Relaxed structures from a DFT study of Be on W's site in WSe2 (P63/mmc)

They can include metastable forms and reference structures, such as a clean host or a free molecule. Learned potentials proposed many of the starting structures, and made any amorphous part.

A periodic cell (BeSe36W17, charge -2), relaxed in r2SCAN+rVV10:
54
Lattice="9.9001 0 0 4.95 8.5737 0 0 0 13.1509" pbc="T T T"
Se 8.283 6.69 1.535
Se 4.928 0.944 1.609
Se 3.329 3.83 1.618
Se 11.527 6.656 1.61
Se 1.643 0.934 1.679
Se 8.23 0.938 1.695
Se 6.639 3.792 1.652
Se 9.879 3.817 1.682
Se 4.952 6.711 1.653
W 3.347 1.929 3.284
W 6.528 1.858 3.294
Be 10.63 2.331 3.261
W 4.971 4.774 3.288
W 11.591 4.79 3.286
W 8.217 4.906 3.287
W 6.705 7.517 3.286
W 9.861 7.599 3.288
W 13.123 7.58 3.292
Se 1.635 0.934 4.88
Se 8.215 0.93 4.906
Se 6.64 3.795 4.925
Se 9.879 3.805 4.882
Se 4.954 6.709 4.926
Se 4.919 0.942 4.968
Se 3.326 3.828 4.954
Se 8.284 6.689 5.039
Se 11.524 6.65 4.966
Se 3.295 1.904 8.196
Se 6.601 1.899 8.192
Se 9.896 1.903 8.197
Se 4.949 4.763 8.203
Se 8.25 4.759 8.197
Se 11.546 4.759 8.196
Se 6.596 7.622 8.199
Se 9.899 7.623 8.205
Se 13.196 7.625 8.191
W 1.655 0.957 9.863
W 4.955 0.965 9.863
W 8.251 0.954 9.862
W 3.301 3.812 9.863
W 6.607 3.808 9.863
W 9.905 3.816 9.863
W 4.95 6.678 9.863
W 8.249 6.67 9.863
W 11.561 6.67 9.862
Se 3.295 1.903 11.53
Se 6.602 1.898 11.534
Se 9.897 1.902 11.528
Se 4.95 4.761 11.522
Se 8.249 4.758 11.527
Se 11.548 4.759 11.529
Se 6.597 7.623 11.528
Se 9.901 7.619 11.52
Se 13.196 7.625 11.533

A periodic cell (BeSe36W17, charge -2, atomic moments summing to 1.7 μB), relaxed in r2SCAN+rVV10:
54
Lattice="9.9001 0 0 4.95 8.5737 0 0 0 13.1509" pbc="T T T"
Se 4.951 0.943 1.597
Se 3.32 3.821 1.62
Se 8.275 6.688 1.587
Se 11.531 6.668 1.596
Se 8.244 0.94 1.685
Se 1.634 0.954 1.666
Se 6.632 3.791 1.661
Se 9.891 3.799 1.665
Se 4.953 6.694 1.651
W 6.533 1.85 3.307
W 3.355 1.911 3.283
Be 10.632 2.334 3.259
W 4.952 4.76 3.288
W 8.25 4.842 3.286
W 11.583 4.807 3.284
W 6.662 7.577 3.285
W 9.894 7.619 3.288
W 13.123 7.586 3.284
Se 8.213 0.937 4.931
Se 1.611 0.958 4.886
Se 3.313 3.821 4.95
Se 6.631 3.805 4.928
Se 9.893 3.787 4.89
Se 4.951 6.698 4.921
Se 4.925 0.938 4.985
Se 8.274 6.685 4.986
Se 11.534 6.668 4.978
Se 3.296 1.904 8.197
Se 6.601 1.899 8.191
Se 9.896 1.903 8.197
Se 4.949 4.763 8.202
Se 8.25 4.76 8.197
Se 11.546 4.759 8.197
Se 6.595 7.622 8.198
Se 9.898 7.621 8.204
Se 13.197 7.625 8.191
W 1.654 0.957 9.862
W 4.956 0.963 9.863
W 8.251 0.954 9.862
W 3.302 3.813 9.863
W 6.607 3.808 9.862
W 9.904 3.815 9.864
W 4.95 6.678 9.864
W 8.25 6.67 9.863
W 11.56 6.671 9.862
Se 3.295 1.903 11.529
Se 6.603 1.899 11.534
Se 9.896 1.902 11.528
Se 4.95 4.761 11.523
Se 8.248 4.759 11.527
Se 11.548 4.76 11.528
Se 6.597 7.622 11.528
Se 9.9 7.619 11.521
Se 13.196 7.625 11.533

A periodic cell (BeSe36W17), relaxed in r2SCAN+rVV10:
54
Lattice="9.9001 0 0 4.95 8.5737 0 0 0 13.1509" pbc="T T T"
Se 8.069 0.842 1.388
Se 4.888 0.939 1.636
Se 6.584 3.837 1.635
Se 4.964 6.628 1.626
Se 11.502 6.622 1.638
Se 8.273 6.681 1.581
Se 1.645 0.883 1.726
Se 9.84 3.838 1.738
Se 3.202 3.757 1.771
Be 9.673 1.767 2.51
W 6.573 1.92 3.219
W 13.205 7.58 3.215
W 4.938 4.751 3.327
W 8.164 4.907 3.34
W 6.672 7.47 3.33
W 9.889 7.619 3.321
W 3.343 1.815 3.41
W 11.493 4.845 3.414
Se 8.612 1.155 4.52
Se 1.751 0.861 4.997
Se 5.074 0.947 4.982
Se 3.272 3.794 5.008
Se 6.622 3.773 4.96
Se 9.871 3.965 5.015
Se 4.929 6.697 4.957
Se 11.606 6.783 4.981
Se 8.284 6.698 5.09
Se 3.302 1.903 8.185
Se 6.61 1.904 8.189
Se 9.903 1.906 8.189
Se 4.951 4.763 8.186
Se 8.255 4.762 8.19
Se 11.55 4.764 8.184
Se 6.602 7.625 8.192
Se 9.907 7.626 8.193
Se 13.205 7.629 8.189
W 4.957 0.962 9.849
W 3.305 3.814 9.846
W 6.606 3.817 9.847
W 4.959 6.671 9.847
W 8.257 6.674 9.849
W 11.561 6.671 9.848
W 1.657 0.959 9.852
W 8.261 0.96 9.858
W 9.909 3.816 9.851
Se 3.303 1.908 11.514
Se 6.599 1.912 11.509
Se 9.907 1.909 11.52
Se 4.949 4.761 11.51
Se 8.252 4.764 11.511
Se 11.555 4.763 11.513
Se 6.603 7.621 11.513
Se 9.907 7.622 11.509
Se 13.206 7.614 11.508

A periodic cell (BeSe36W17, atomic moments summing to 1.7 μB), relaxed in r2SCAN+rVV10:
54
Lattice="9.9001 0 0 4.95 8.5737 0 0 0 13.1509" pbc="T T T"
Se 8.071 0.842 1.396
Se 4.9 0.939 1.641
Se 6.58 3.849 1.643
Se 4.97 6.628 1.641
Se 11.507 6.633 1.632
Se 8.27 6.676 1.644
Se 1.632 0.903 1.728
Se 9.859 3.813 1.737
Se 3.203 3.758 1.766
Be 9.646 1.749 2.55
W 6.581 1.918 3.232
W 13.193 7.586 3.231
W 4.918 4.741 3.33
W 8.207 4.836 3.348
W 6.641 7.538 3.339
W 9.917 7.629 3.332
W 3.344 1.821 3.41
W 11.499 4.849 3.409
Se 8.61 1.153 4.568
Se 1.723 0.889 4.993
Se 5.082 0.951 4.993
Se 3.269 3.797 5.013
Se 6.604 3.784 4.96
Se 9.881 3.92 5.005
Se 4.929 6.68 4.957
Se 8.279 6.691 5.048
Se 11.611 6.787 5.004
Se 3.301 1.901 8.178
Se 6.609 1.903 8.186
Se 9.902 1.904 8.186
Se 4.952 4.763 8.18
Se 8.257 4.762 8.18
Se 11.548 4.763 8.177
Se 6.603 7.626 8.181
Se 9.906 7.624 8.186
Se 13.206 7.628 8.185
W 1.66 0.959 9.844
W 4.96 0.963 9.842
W 3.307 3.815 9.836
W 6.61 3.818 9.838
W 9.91 3.818 9.843
W 4.961 6.674 9.84
W 8.258 6.675 9.839
W 11.562 6.673 9.84
W 8.262 0.96 9.852
Se 3.302 1.908 11.503
Se 6.6 1.913 11.504
Se 9.907 1.908 11.509
Se 4.95 4.762 11.498
Se 8.252 4.766 11.502
Se 11.555 4.763 11.502
Se 6.604 7.621 11.504
Se 9.904 7.621 11.499
Se 13.205 7.616 11.503

A periodic cell (BeSe36W17, charge +2), relaxed in r2SCAN+rVV10:
54
Lattice="9.9001 0 0 4.95 8.5737 0 0 0 13.1509" pbc="T T T"
Se 8.047 0.822 1.402
Se 8.283 6.658 1.636
Se 1.663 0.871 1.706
Se 4.891 0.933 1.652
Se 6.612 3.835 1.677
Se 4.97 6.642 1.656
Se 11.489 6.605 1.656
Se 3.22 3.769 1.781
Se 9.852 3.804 1.788
Be 9.668 1.691 2.517
W 13.169 7.581 3.238
W 6.567 1.899 3.258
W 4.949 4.755 3.347
W 3.345 1.831 3.421
W 11.515 4.834 3.443
W 8.201 4.89 3.41
W 6.673 7.515 3.354
W 9.902 7.627 3.351
Se 8.56 1.131 4.584
Se 1.709 0.922 4.982
Se 5.058 0.955 5.014
Se 3.29 3.806 5.03
Se 6.622 3.774 4.992
Se 4.931 6.706 4.968
Se 11.602 6.78 5.022
Se 9.875 3.967 5.071
Se 8.272 6.729 5.11
Se 3.301 1.901 8.166
Se 6.61 1.9 8.169
Se 9.902 1.904 8.171
Se 4.953 4.766 8.166
Se 8.259 4.763 8.166
Se 11.546 4.762 8.165
Se 6.604 7.628 8.167
Se 9.904 7.625 8.174
Se 13.205 7.631 8.165
W 1.658 0.961 9.826
W 4.959 0.964 9.822
W 8.262 0.96 9.83
W 3.306 3.815 9.816
W 6.611 3.82 9.813
W 9.909 3.818 9.822
W 4.961 6.678 9.817
W 8.256 6.674 9.818
W 11.561 6.675 9.817
Se 3.302 1.91 11.485
Se 6.6 1.916 11.478
Se 9.904 1.91 11.491
Se 4.951 4.764 11.476
Se 8.251 4.766 11.482
Se 11.556 4.765 11.482
Se 6.604 7.622 11.483
Se 9.904 7.622 11.479
Se 13.204 7.616 11.477

A periodic cell (BeSe36W17, charge -1, atomic moments summing to 0.9 μB), relaxed in r2SCAN+rVV10:
54
Lattice="9.9001 0 0 4.95 8.5737 0 0 0 13.1509" pbc="T T T"
Se 8.102 0.862 1.406
Se 4.905 0.937 1.617
Se 6.572 3.843 1.631
Se 4.965 6.625 1.629
Se 11.509 6.641 1.61
Se 8.272 6.681 1.596
Se 1.638 0.898 1.725
Se 9.853 3.825 1.727
Se 3.188 3.749 1.764
Be 9.671 1.769 2.559
W 6.57 1.921 3.221
W 13.194 7.577 3.219
W 4.917 4.742 3.319
W 8.172 4.87 3.322
W 6.655 7.493 3.321
W 9.907 7.624 3.316
W 3.367 1.798 3.398
W 11.488 4.882 3.396
Se 8.603 1.15 4.556
Se 6.603 3.786 4.947
Se 4.929 6.681 4.947
Se 1.748 0.877 4.991
Se 5.083 0.942 4.994
Se 3.252 3.787 4.99
Se 9.885 3.934 4.994
Se 11.605 6.79 5
Se 8.284 6.687 5.056
Se 3.303 1.904 8.185
Se 6.611 1.905 8.191
Se 9.903 1.906 8.19
Se 4.951 4.763 8.187
Se 8.254 4.762 8.19
Se 11.55 4.765 8.185
Se 6.602 7.624 8.191
Se 9.906 7.625 8.195
Se 13.206 7.629 8.191
W 3.304 3.814 9.85
W 1.658 0.958 9.853
W 4.958 0.962 9.852
W 8.262 0.96 9.861
W 6.606 3.817 9.852
W 9.909 3.816 9.854
W 4.958 6.671 9.851
W 8.256 6.673 9.853
W 11.561 6.671 9.852
Se 3.302 1.907 11.518
Se 6.601 1.911 11.515
Se 9.908 1.908 11.522
Se 4.948 4.761 11.515
Se 8.253 4.763 11.517
Se 11.554 4.763 11.517
Se 6.603 7.622 11.517
Se 9.906 7.622 11.513
Se 13.206 7.616 11.514

A periodic cell (BeSe36W17, charge -1, atomic moments summing to 2.6 μB), relaxed in r2SCAN+rVV10:
54
Lattice="9.9001 0 0 4.95 8.5737 0 0 0 13.1509" pbc="T T T"
Se 8.063 0.84 1.405
Se 4.884 0.934 1.615
Se 11.499 6.622 1.614
Se 8.262 6.677 1.647
Se 1.612 0.934 1.74
Se 3.251 3.784 1.724
Se 6.609 3.844 1.65
Se 9.869 3.792 1.736
Se 4.983 6.654 1.65
Be 9.62 1.746 2.589
W 6.543 1.892 3.222
W 13.16 7.571 3.222
W 4.941 4.752 3.319
W 9.909 7.627 3.318
W 3.35 1.859 3.376
W 8.238 4.835 3.354
W 11.537 4.828 3.376
W 6.652 7.569 3.353
Se 8.55 1.121 4.567
Se 6.617 3.777 4.947
Se 4.929 6.691 4.947
Se 1.716 0.909 5.001
Se 5.045 0.947 4.994
Se 3.295 3.808 4.995
Se 9.896 3.897 5.004
Se 8.289 6.695 5.031
Se 11.593 6.755 4.995
Se 3.302 1.903 8.183
Se 6.609 1.903 8.189
Se 9.902 1.905 8.188
Se 4.954 4.765 8.184
Se 8.257 4.763 8.182
Se 11.55 4.763 8.181
Se 6.603 7.625 8.184
Se 9.905 7.624 8.19
Se 13.205 7.628 8.189
W 1.66 0.959 9.848
W 4.959 0.963 9.848
W 3.308 3.816 9.845
W 6.611 3.819 9.845
W 9.91 3.818 9.848
W 4.962 6.675 9.847
W 8.258 6.673 9.845
W 11.563 6.672 9.847
W 8.262 0.96 9.857
Se 3.302 1.907 11.511
Se 6.601 1.911 11.511
Se 9.907 1.908 11.516
Se 4.953 4.763 11.508
Se 8.254 4.764 11.51
Se 11.555 4.762 11.51
Se 6.605 7.622 11.511
Se 9.904 7.621 11.506
Se 13.206 7.616 11.51

A periodic cell (BeSe36W17, charge +1, atomic moments summing to 0.9 μB), relaxed in r2SCAN+rVV10:
54
Lattice="9.9001 0 0 4.95 8.5737 0 0 0 13.1509" pbc="T T T"
Se 8.054 0.83 1.383
Se 4.882 0.936 1.64
Se 6.598 3.836 1.646
Se 4.971 6.637 1.637
Se 11.495 6.614 1.639
Se 8.273 6.678 1.606
Se 1.637 0.888 1.729
Se 9.843 3.826 1.744
Se 3.213 3.761 1.77
Be 9.646 1.749 2.515
W 6.57 1.905 3.227
W 13.187 7.582 3.218
W 4.945 4.751 3.33
W 6.672 7.499 3.346
W 9.897 7.623 3.331
W 3.34 1.825 3.415
W 11.504 4.836 3.419
W 8.191 4.897 3.362
Se 8.592 1.144 4.541
Se 1.739 0.881 5.004
Se 5.07 0.95 4.993
Se 3.283 3.802 5.015
Se 6.628 3.772 4.965
Se 9.877 3.955 5.027
Se 4.93 6.699 4.959
Se 11.605 6.779 4.994
Se 8.284 6.706 5.093
Se 3.302 1.901 8.18
Se 6.61 1.902 8.183
Se 9.903 1.905 8.185
Se 4.952 4.763 8.181
Se 8.257 4.763 8.183
Se 11.549 4.763 8.179
Se 6.604 7.626 8.185
Se 9.906 7.625 8.188
Se 13.206 7.629 8.182
W 1.658 0.959 9.845
W 4.958 0.963 9.841
W 8.262 0.959 9.849
W 3.306 3.814 9.837
W 6.609 3.818 9.836
W 9.909 3.817 9.843
W 4.96 6.674 9.839
W 8.257 6.674 9.84
W 11.561 6.672 9.839
Se 3.303 1.909 11.505
Se 6.599 1.914 11.499
Se 9.906 1.909 11.511
Se 4.95 4.762 11.499
Se 8.252 4.766 11.503
Se 11.556 4.764 11.503
Se 6.604 7.621 11.504
Se 9.906 7.622 11.5
Se 13.206 7.614 11.499

A periodic cell (BeSe36W17, charge +1, atomic moments summing to 2.4 μB), relaxed in r2SCAN+rVV10:
54
Lattice="9.9001 0 0 4.95 8.5737 0 0 0 13.1509" pbc="T T T"
Se 1.736 0.894 1.576
Se 5.003 0.947 1.63
Se 3.329 3.824 1.627
Se 9.896 3.92 1.576
Se 8.302 6.699 1.567
Se 11.576 6.727 1.629
Se 6.625 3.79 1.667
Se 4.938 6.704 1.669
Se 8.432 1.062 1.994
Be 10.407 2.184 2.985
W 3.347 1.899 3.269
W 4.958 4.767 3.317
W 11.566 4.803 3.26
W 8.212 4.869 3.283
W 6.672 7.534 3.278
W 9.902 7.622 3.305
W 6.516 1.908 3.384
W 13.158 7.546 3.392
Se 1.553 0.953 4.796
Se 9.844 3.724 4.798
Se 3.273 3.799 4.934
Se 4.886 0.933 5.015
Se 6.627 3.839 4.985
Se 11.493 6.611 5.014
Se 4.989 6.678 4.986
Se 8.276 6.687 5.011
Se 8.131 0.878 5.058
Se 3.297 1.906 8.195
Se 6.605 1.903 8.193
Se 9.903 1.907 8.196
Se 4.95 4.763 8.195
Se 8.256 4.762 8.195
Se 11.549 4.758 8.195
Se 6.601 7.625 8.197
Se 9.9 7.623 8.198
Se 13.202 7.625 8.19
W 11.562 6.675 9.849
W 1.657 0.963 9.859
W 4.959 0.964 9.85
W 8.26 0.959 9.851
W 3.308 3.817 9.853
W 6.611 3.817 9.85
W 9.909 3.816 9.857
W 4.958 6.677 9.851
W 8.257 6.674 9.852
Se 3.304 1.908 11.515
Se 6.604 1.905 11.512
Se 9.897 1.905 11.517
Se 4.953 4.764 11.509
Se 8.248 4.764 11.512
Se 11.554 4.767 11.512
Se 6.6 7.62 11.511
Se 9.905 7.623 11.506
Se 13.2 7.625 11.511

A periodic cell (BeSe36W17, charge -4), relaxed in r2SCAN+rVV10:
54
Lattice="9.9001 0 0 4.95 8.5737 0 0 0 13.1509" pbc="T T T"
Se 11.54 6.693 1.545
Se 4.912 0.942 1.591
Se 8.203 0.916 1.559
Se 6.584 3.83 1.593
Se 9.914 3.88 1.569
Se 8.237 6.722 1.637
Se 3.281 3.76 1.675
Se 4.999 6.677 1.662
Se 1.461 1.05 1.955
Be 9.29 2.255 3.034
W 6.539 1.899 3.239
W 8.255 4.788 3.244
W 4.954 4.75 3.293
W 11.561 4.875 3.267
W 13.15 7.52 3.263
W 9.934 7.621 3.293
W 3.374 1.839 3.367
W 6.653 7.579 3.381
Se 8.392 0.975 4.753
Se 9.945 3.703 4.788
Se 3.279 3.806 4.942
Se 6.633 3.803 4.92
Se 5.043 0.932 5.003
Se 4.945 6.648 4.963
Se 8.321 6.61 4.968
Se 11.56 6.688 5.003
Se 1.785 0.859 5.109
Se 3.31 1.897 8.161
Se 6.617 1.893 8.164
Se 9.914 1.901 8.171
Se 4.962 4.754 8.166
Se 8.259 4.752 8.17
Se 11.559 4.754 8.165
Se 6.609 7.608 8.159
Se 9.912 7.616 8.175
Se 13.211 7.622 8.167
W 1.673 0.936 9.832
W 4.964 0.959 9.839
W 8.262 0.954 9.843
W 3.312 3.804 9.84
W 6.614 3.796 9.84
W 9.913 3.816 9.844
W 4.966 6.667 9.842
W 8.255 6.665 9.84
W 11.571 6.657 9.839
Se 3.305 1.895 11.515
Se 6.612 1.893 11.52
Se 9.919 1.897 11.509
Se 4.962 4.754 11.511
Se 8.254 4.757 11.513
Se 11.564 4.754 11.511
Se 6.61 7.617 11.517
Se 9.914 7.615 11.505
Se 13.212 7.619 11.509

A periodic cell (BeSe36W17, charge -3, atomic moments summing to 0.9 μB), relaxed in r2SCAN+rVV10:
54
Lattice="9.9001 0 0 4.95 8.5737 0 0 0 13.1509" pbc="T T T"
Se 11.534 6.69 1.522
Se 4.921 0.94 1.606
Se 8.189 0.906 1.551
Se 6.567 3.84 1.588
Se 9.913 3.887 1.565
Se 8.251 6.715 1.636
Se 3.269 3.755 1.687
Se 5.001 6.704 1.679
Se 1.482 1.039 1.946
Be 9.282 2.249 3.018
W 6.549 1.918 3.235
W 8.236 4.773 3.237
W 4.939 4.76 3.292
W 11.556 4.897 3.268
W 13.113 7.515 3.26
W 9.951 7.605 3.292
W 3.374 1.84 3.371
W 6.687 7.581 3.386
Se 8.389 0.967 4.75
Se 9.948 3.688 4.773
Se 3.268 3.81 4.938
Se 6.619 3.809 4.919
Se 4.945 6.674 4.947
Se 5.057 0.929 4.991
Se 8.34 6.59 4.967
Se 11.556 6.686 5.024
Se 1.803 0.85 5.107
Se 3.31 1.896 8.168
Se 6.615 1.896 8.175
Se 9.91 1.899 8.172
Se 8.262 4.75 8.176
Se 4.96 4.756 8.176
Se 11.557 4.752 8.173
Se 6.61 7.612 8.167
Se 9.912 7.616 8.18
Se 13.211 7.618 8.174
W 1.669 0.947 9.834
W 4.966 0.957 9.843
W 8.268 0.952 9.845
W 3.313 3.805 9.843
W 6.616 3.804 9.843
W 9.916 3.808 9.846
W 4.967 6.668 9.843
W 8.262 6.664 9.84
W 11.57 6.661 9.843
Se 3.304 1.893 11.511
Se 6.614 1.895 11.515
Se 9.916 1.894 11.51
Se 4.959 4.755 11.508
Se 8.259 4.755 11.511
Se 11.561 4.753 11.51
Se 6.611 7.619 11.509
Se 9.91 7.613 11.504
Se 13.211 7.616 11.51

A periodic cell (BeSe36W17, charge +2), relaxed in r2SCAN+rVV10:
54
Lattice="9.9001 0 0 4.95 8.5737 0 0 0 13.1509" pbc="T T T"
Se 1.768 0.87 1.433
Se 5.042 0.95 1.522
Se 8.298 6.633 1.487
Se 4.91 6.686 1.538
Se 3.24 3.834 1.553
Se 6.623 3.802 1.618
Se 11.531 6.702 1.552
Se 8.434 1.029 1.819
Se 9.885 3.698 1.815
W 3.322 1.862 3.103
W 6.634 7.558 3.122
W 4.921 4.775 3.219
W 11.511 4.864 3.242
W 9.878 7.645 3.222
W 13.141 7.593 3.243
W 6.523 1.907 3.296
W 8.174 4.904 3.292
Be 9.594 2.144 3.864
Se 1.507 1.016 4.68
Se 3.228 3.779 4.822
Se 4.839 0.967 4.901
Se 6.55 3.851 4.925
Se 4.95 6.71 4.852
Se 11.505 6.716 4.938
Se 8.194 6.794 4.933
Se 8.111 0.936 5.02
Se 9.824 4.014 5.028
Se 3.296 1.909 8.226
Se 6.591 1.908 8.226
Se 9.896 1.907 8.217
Se 4.943 4.766 8.232
Se 8.24 4.769 8.226
Se 11.55 4.765 8.224
Se 6.593 7.624 8.227
Se 9.894 7.626 8.229
Se 13.199 7.622 8.227
W 1.65 0.964 9.886
W 4.952 0.964 9.89
W 8.25 0.964 9.88
W 3.298 3.816 9.892
W 6.602 3.818 9.889
W 9.901 3.818 9.878
W 4.95 6.68 9.894
W 8.247 6.675 9.89
W 11.553 6.677 9.886
Se 3.29 1.903 11.543
Se 6.601 1.907 11.543
Se 9.891 1.912 11.537
Se 4.945 4.765 11.541
Se 8.249 4.763 11.54
Se 11.537 4.766 11.54
Se 6.595 7.631 11.539
Se 9.896 7.623 11.534
Se 13.19 7.633 11.542

A periodic cell (BeSe36W17, charge +2), relaxed in r2SCAN+rVV10:
54
Lattice="9.9001 0 0 4.95 8.5737 0 0 0 13.1509" pbc="T T T"
Se 1.786 0.777 1.425
Se 4.954 0.913 1.603
Se 8.186 0.872 1.627
Se 4.889 6.615 1.611
Se 8.277 6.566 1.59
Se 11.46 6.603 1.633
Se 3.185 3.791 1.684
Se 6.587 3.781 1.706
Se 9.836 3.711 1.812
Be 10.066 1.602 2.615
W 3.298 1.841 3.24
W 6.625 7.491 3.215
W 4.885 4.733 3.316
W 13.103 7.549 3.273
W 9.847 7.609 3.311
W 6.487 1.863 3.354
W 8.155 4.828 3.405
W 11.465 4.83 3.419
Se 1.376 1.033 4.613
Se 8.246 1.038 4.845
Se 4.905 6.69 4.919
Se 4.838 0.935 4.983
Se 3.211 3.745 4.962
Se 6.532 3.795 5.012
Se 8.172 6.745 5.032
Se 11.512 6.754 5.028
Se 9.838 3.974 5.091
Se 6.607 1.897 8.147
Se 4.949 4.765 8.149
Se 11.546 4.763 8.147
Se 13.204 7.628 8.148
Se 3.299 1.902 8.153
Se 9.905 1.902 8.152
Se 8.257 4.762 8.151
Se 6.6 7.628 8.151
Se 9.901 7.626 8.156
W 1.657 0.961 9.814
W 4.96 0.961 9.806
W 8.26 0.959 9.809
W 3.304 3.818 9.8
W 6.61 3.814 9.797
W 9.909 3.815 9.803
W 4.956 6.676 9.803
W 8.255 6.673 9.802
W 11.56 6.676 9.801
Se 3.306 1.913 11.467
Se 6.605 1.91 11.465
Se 9.901 1.909 11.473
Se 4.952 4.763 11.46
Se 8.251 4.762 11.463
Se 11.553 4.767 11.464
Se 6.601 7.615 11.461
Se 9.903 7.621 11.463
Se 13.2 7.623 11.466

A periodic cell (BeSe36W17, charge -1, atomic moments summing to 0.9 μB), relaxed in r2SCAN+rVV10:
54
Lattice="9.9001 0 0 4.95 8.5737 0 0 0 13.1509" pbc="T T T"
Se 8.099 0.874 1.428
Se 4.884 0.954 1.632
Se 6.539 3.857 1.629
Se 8.24 6.711 1.62
Se 11.492 6.663 1.613
Se 9.832 3.87 1.692
Se 4.953 6.65 1.652
Se 1.586 0.942 1.787
Se 3.17 3.758 1.773
Be 9.595 1.88 2.624
W 6.555 1.941 3.229
W 13.172 7.584 3.237
W 4.896 4.756 3.33
W 8.152 4.865 3.312
W 9.896 7.638 3.326
W 3.343 1.812 3.419
W 11.471 4.901 3.393
W 6.637 7.524 3.357
Se 8.565 1.143 4.588
Se 1.756 0.872 5.046
Se 5.073 0.956 5.003
Se 3.228 3.804 5.001
Se 6.583 3.8 4.953
Se 9.875 3.907 4.954
Se 4.909 6.689 4.966
Se 11.582 6.795 5.013
Se 8.278 6.673 5.055
Se 3.292 1.9 8.204
Se 6.599 1.901 8.21
Se 9.891 1.902 8.208
Se 4.939 4.758 8.206
Se 8.243 4.756 8.209
Se 11.537 4.76 8.204
Se 6.591 7.618 8.21
Se 9.894 7.621 8.213
Se 13.194 7.624 8.21
W 1.647 0.953 9.871
W 4.946 0.958 9.871
W 8.25 0.956 9.879
W 3.292 3.809 9.869
W 6.595 3.812 9.871
W 9.897 3.811 9.874
W 4.947 6.667 9.871
W 8.245 6.668 9.871
W 11.549 6.667 9.871
Se 3.29 1.901 11.537
Se 6.59 1.906 11.535
Se 9.897 1.903 11.541
Se 4.936 4.757 11.534
Se 8.241 4.76 11.536
Se 11.543 4.758 11.536
Se 6.592 7.618 11.536
Se 9.894 7.618 11.532
Se 13.195 7.612 11.534

A periodic cell (BeSe36W17, charge -1, atomic moments summing to 0.8 μB), relaxed in r2SCAN+rVV10:
54
Lattice="9.9001 0 0 4.95 8.5737 0 0 0 13.1509" pbc="T T T"
Se 8.031 0.817 1.426
Se 8.214 6.65 1.541
Se 4.806 0.888 1.563
Se 6.578 3.796 1.595
Se 4.932 6.644 1.594
Se 11.418 6.573 1.562
Se 3.205 3.753 1.662
Se 1.485 0.924 1.811
Se 9.796 3.692 1.798
W 6.473 1.842 3.158
W 13.085 7.53 3.15
W 3.307 1.847 3.328
W 4.899 4.728 3.258
W 11.507 4.796 3.325
W 8.143 4.866 3.301
W 6.636 7.469 3.306
W 9.82 7.572 3.269
Be 10.317 2.138 3.575
Se 8.386 1.026 4.581
Se 4.974 0.906 4.942
Se 6.574 3.729 4.883
Se 4.865 6.677 4.885
Se 11.528 6.709 4.94
Se 1.685 0.853 5.005
Se 3.263 3.79 4.95
Se 9.835 3.878 4.995
Se 8.243 6.657 5.043
Se 3.29 1.899 8.185
Se 6.593 1.897 8.188
Se 9.887 1.899 8.186
Se 4.94 4.758 8.187
Se 8.239 4.756 8.187
Se 11.539 4.758 8.184
Se 6.586 7.617 8.188
Se 9.892 7.62 8.193
Se 13.189 7.621 8.188
W 1.645 0.954 9.847
W 3.294 3.81 9.847
W 6.596 3.809 9.848
W 9.896 3.81 9.847
W 4.943 6.669 9.848
W 8.243 6.668 9.849
W 4.946 0.959 9.852
W 8.245 0.953 9.856
W 11.551 6.666 9.851
Se 3.285 1.901 11.511
Se 6.59 1.9 11.518
Se 9.891 1.9 11.515
Se 4.938 4.756 11.508
Se 8.241 4.755 11.509
Se 11.539 4.754 11.511
Se 6.588 7.619 11.511
Se 9.891 7.614 11.508
Se 13.19 7.615 11.517

A periodic cell (BeSe36W17, charge -2), relaxed in r2SCAN+rVV10:
54
Lattice="9.9001 0 0 4.95 8.5737 0 0 0 13.1509" pbc="T T T"
Se 8.003 0.837 1.441
Se 4.787 0.919 1.601
Se 6.559 3.814 1.626
Se 11.412 6.58 1.599
Se 4.908 6.689 1.635
Se 8.204 6.662 1.558
Se 3.225 3.798 1.654
Se 1.488 0.928 1.802
Se 9.777 3.701 1.81
W 6.46 1.869 3.191
W 13.047 7.564 3.194
W 3.266 1.916 3.335
W 4.898 4.762 3.286
W 11.513 4.768 3.337
W 8.136 4.885 3.321
W 6.641 7.504 3.319
W 9.793 7.578 3.288
Be 10.476 2.259 3.533
Se 8.355 1.042 4.589
Se 4.928 0.936 4.943
Se 6.56 3.756 4.913
Se 4.854 6.719 4.903
Se 1.653 0.883 5.009
Se 3.273 3.826 4.986
Se 9.813 3.88 5.013
Se 11.494 6.692 4.953
Se 8.227 6.678 5.059
Se 3.293 1.899 8.195
Se 6.598 1.895 8.196
Se 9.89 1.898 8.198
Se 4.944 4.76 8.197
Se 8.243 4.755 8.196
Se 11.541 4.757 8.194
Se 6.59 7.619 8.197
Se 9.896 7.62 8.204
Se 13.191 7.622 8.196
W 1.649 0.953 9.86
W 4.951 0.959 9.865
W 8.247 0.951 9.87
W 3.296 3.809 9.859
W 6.6 3.806 9.858
W 9.899 3.811 9.861
W 4.946 6.671 9.859
W 8.245 6.667 9.859
W 11.555 6.665 9.864
Se 3.289 1.901 11.526
Se 6.595 1.898 11.535
Se 9.895 1.899 11.53
Se 4.944 4.757 11.52
Se 8.243 4.755 11.524
Se 11.542 4.753 11.527
Se 6.593 7.618 11.525
Se 9.894 7.613 11.522
Se 13.193 7.616 11.534
